Relaxed structures: H4PbNCl3

Hydrostatic pressure was applied to H4PbNCl3. The atoms and the lattice relaxed at each pressure.

H4PbNCl3 (R3), relaxed in MS0 (VASP):
{"group": "R3", "cell": {"a": 7.517, "c": 10.75}, "sites": [["Cl", "9b", 0.0117, 0.4255, 0.9188], ["H", "3a", 0, 0, 0.0933], ["H", "9b", 0.1309, 0.0017, 0.9671], ["N", "3a", 0, 0, 0.998], ["Pb", "3a", 0, 0, 0.4362]]}

H4PbNCl3 (R3), at 4 GPa, relaxed in r2SCAN (our DFT code):
{"group": "R3", "cell": {"a": 7.226, "c": 10.433}, "sites": [["Cl", "9b", 0.0135, 0.4274, 0.9186], ["H", "3a", 0, 0, 0.0967], ["H", "9b", 0.1372, 0.004, 0.9669], ["N", "3a", 0, 0, 0.9988], ["Pb", "3a", 0, 0, 0.4333]]}

H4PbNCl3 (R3), at 4 GPa, relaxed in PBEsol (our DFT code):
{"group": "R3", "cell": {"a": 7.164, "c": 10.324}, "sites": [["Cl", "9b", 0.0171, 0.4272, 0.9188], ["H", "3a", 0, 0, 0.0984], ["H", "9b", 0.1387, 0.0003, 0.9656], ["N", "3a", 0, 0, 0.9981], ["Pb", "3a", 0, 0, 0.4355]]}

H4PbNCl3 (R3), at 4 GPa, relaxed in MS0 (VASP):
{"group": "R3", "cell": {"a": 7.226, "c": 10.407}, "sites": [["Cl", "9b", 0.0132, 0.427, 0.9195], ["H", "3a", 0, 0, 0.0962], ["H", "9b", 0.137, 0.0036, 0.9661], ["N", "3a", 0, 0, 0.998], ["Pb", "3a", 0, 0, 0.4342]]}

H4PbNCl3 (R3), at 8 GPa, relaxed in r2SCAN (our DFT code):
{"group": "R3", "cell": {"a": 6.954, "c": 10.422}, "sites": [["Cl", "9b", 0.0088, 0.4245, 0.9146], ["H", "3a", 0, 0, 0.101], ["H", "9b", 0.1469, 0.015, 0.9707], ["N", "3a", 0, 0, 0.0032], ["Pb", "3a", 0, 0, 0.425]]}

H4PbNCl3 (R3), at 8 GPa, relaxed in PBEsol (our DFT code):
{"group": "R3", "cell": {"a": 7.038, "c": 9.916}, "sites": [["Cl", "9b", 0.0245, 0.4326, 0.9219], ["H", "3a", 0, 0, 0.0983], ["H", "9b", 0.0026, 0.1423, 0.9606], ["N", "3a", 0, 0, 0.994], ["Pb", "3a", 0, 0, 0.4455]]}

H4PbNCl3 (R3), at 8 GPa, relaxed in MS0 (VASP):
{"group": "R3", "cell": {"a": 6.976, "c": 10.338}, "sites": [["Cl", "9b", 0.0093, 0.426, 0.9166], ["H", "3a", 0, 0, 0.1001], ["H", "9b", 0.145, 0.0114, 0.9689], ["N", "3a", 0, 0, 0.0014], ["Pb", "3a", 0, 0, 0.4275]]}

H4PbNCl3 (R3), at 12 GPa, relaxed in r2SCAN (our DFT code):
{"group": "R3", "cell": {"a": 7.393, "c": 8.046}, "sites": [["Cl", "9b", 0.0647, 0.4684, 0.9506], ["H", "3a", 0, 0, 0.0837], ["H", "9b", 0.0227, 0.1433, 0.9188], ["N", "3a", 0, 0, 0.9558], ["Pb", "3a", 0, 0, 0.5375]]}

H4PbNCl3 (R3), at 12 GPa, relaxed in PBEsol (our DFT code):
{"group": "R3", "cell": {"a": 7.269, "c": 8.054}, "sites": [["Cl", "9b", 0.0561, 0.264, 0.2818], ["H", "3a", 0, 0, 0.0854], ["H", "9b", 0.024, 0.1489, 0.92], ["N", "3a", 0, 0, 0.9557], ["Pb", "3a", 0, 0, 0.5388]]}

H4PbNCl3 (R3), at 12 GPa, relaxed in MS0 (VASP):
{"group": "R3", "cell": {"a": 7.339, "c": 8.226}, "sites": [["Cl", "9b", 0.063, 0.2696, 0.2829], ["H", "3a", 0, 0, 0.0828], ["H", "9b", 0.0228, 0.1444, 0.9217], ["N", "3a", 0, 0, 0.9579], ["Pb", "3a", 0, 0, 0.5308]]}
